Li18Pb5Si3 (P3m1)

Li18Pb5Si3 was modelled from Li9Ge4 (P63/mmc) by replacing 37.5% of the Ge by Si in an ordered pattern, then replacing Ge by Pb.

How was it computed?
PBE: plane-wave DFT (GPAW), gave the structure
PET-OMat-S: machine-learned potential, relaxed for itself

Computing times, on virtual CPUs of a shared server
Method | k-points | One run
PBE (GPAW) | 9×9×2 | 3.3 min on 8 CPUs
r2SCAN (VASP) | 9×9×2 | not given
PET-OMat-S | n/a | 1 s on 1 CPU
One run is the wall time to compute the 26-atom cell from scratch, at fixed geometry with those k-points, plus any analysis of its bands, orbitals and charges, which differs between methods.

The density of states is a broadened average over interpolated bands, and can be 20% or more from the value at the Fermi level itself.

Where are the atoms?
The crystal is trigonal (P3m1). Its primitive cell in extended XYZ format, in Å:
26
Lattice="4.0193 2.3206 0 -4.0193 2.3206 0 0 0 25.5335" pbc="T T T"
Li 1.34 2.321 6.536
Li -1.34 2.321 19.17
Li -1.34 2.321 13.258
Li 1.34 2.321 12.355
Li 1.34 2.321 0.436
Li -1.34 2.321 25.056
Li -1.34 2.321 15.975
Li 1.34 2.321 9.231
Li 1.34 2.321 14.937
Li -1.34 2.321 10.325
Li -1.34 2.321 2.422
Li 1.34 2.321 23.398
Li 0 0 21.534
Li 0 0 4.377
Li 0 0 7.878
Li 0 0 16.785
Li -1.34 2.321 22.356
Li 1.34 2.321 3.409
Si 0 0 14.128
Si 0 0 24.216
Si -1.34 2.321 7.822
Pb 0 0 11.323
Pb 0 0 1.484
Pb 1.34 2.321 17.712
Pb -1.34 2.321 5.175
Pb 1.34 2.321 20.637

What does the calculation predict?
Formation energy (eV/atom): PBE gives −0.253, PET-OMat-S gives −0.248
Volume per atom (Å³): PBE gives 18.32, PET-OMat-S gives 18.15
Bulk modulus (GPa): PET-OMat-S gives 31
Density of states within 0.4 eV of E_F (states/eV per atom): PBE gives 0.23

It has no band gap in PBE.

What is known of its stability?
At 0 K, PET-OMat-S finds no imaginary vibration at the zone centre.